Relaxed structures: BiRuFe2O6

Hydrostatic pressure was applied to BiRuFe2O6. The atoms and the lattice relaxed at each pressure.

BiRuFe2O6 (R3), at 2.5 GPa, spin-polarized, not the ground state, relaxed in PBEsol (VASP):
{"group": "R3", "cell": {"a": 5.219, "c": 13.664}, "sites": [["Bi", "3a", 0, 0, 0.0074], ["Fe", "3a", 0, 0, 0.2833], ["Fe", "3a", 0, 0, 0.792], ["O", "9b", 0.0232, 0.4322, 0.0486], ["O", "9b", 0.0309, 0.6863, 0.8782], ["Ru", "3a", 0, 0, 0.4828]]}

BiRuFe2O6 (R3), at 5 GPa, spin-polarized, not the ground state, relaxed in PBEsol (VASP):
{"group": "R3", "cell": {"a": 5.208, "c": 13.532}, "sites": [["Bi", "3a", 0, 0, 0.0094], ["Fe", "3a", 0, 0, 0.2833], ["Fe", "3a", 0, 0, 0.7924], ["O", "9b", 0.0224, 0.4328, 0.048], ["O", "9b", 0.0321, 0.6873, 0.8779], ["Ru", "3a", 0, 0, 0.4831]]}
